Monoclinic Ti5AlTaMn2 from first principles

Ti5AlTaMn2 was modelled from Ti6TaMn2 (C2/m) by replacing 16.7% of the Ti by Al in an ordered pattern.

Method
Structure relaxed by r2SCAN in the program VASP. Relaxed separately: PBEsol (VASP) and the machine-learned potential SevenNet-0.

Computing times, on virtual CPUs of a shared Intel Xeon server
Method | k-points | One run
r2SCAN (VASP) | 12×12×4 | not given
r2SCAN (GPAW) | 12×12×4 | 24 min on 8 CPUs
PBEsol (VASP) | 12×12×4 | not given
SevenNet-0 | n/a | under 1 s on 1 CPU
One run is the wall time to compute the 9-atom cell from scratch, at fixed geometry with those k-points, plus any analysis of its bands, orbitals and charges, which differs between methods.

The properties listed below are for a state with no moment on Mn. The formation energy's elemental references include antiferromagnetic fcc Mn. The density of states is a broadened average over interpolated bands, and can be 20% or more from the value at the Fermi level itself.

Structure
The crystal is monoclinic (Cm). Its primitive cell in extended XYZ format, in Å:
9
Lattice="5.0546 -1.5214 -0.0451 5.0546 1.5214 -0.0451 -3.0161 0 9.0065" pbc="T T T"
Al -0.768 0 2.989
Ti 7.842 0 5.988
Ti 2.835 0 1.101
Ti 4.284 0 7.835
Ti 1.963 0 3.741
Ti 5.122 0 5.124
Mn 1.047 0 7.011
Mn 6.04 0 1.839
Ta 0.009 0 0.037

Stability
At 0 K, SevenNet-0 finds no imaginary vibration in a supercell of 36 atoms. Its r2SCAN energy of mixing from Ti6TaMn2 and Al6TaMn2 in the C2/m structure is −60 meV/atom.

Properties
Method | Formation energy (eV/atom) | Volume per atom (Å³) | Bulk modulus (GPa) | Density of states within 0.4 eV of E_F (states/eV per atom)
r2SCAN | −0.118 | 15.35 | n/a | 0.90
PBEsol | −0.197 | 14.89 | n/a | 1.02
SevenNet-0 | −0.216 | 15.37 | 141 | n/a

It has no band gap in r2SCAN, and the states at the Fermi level are mainly Ti d.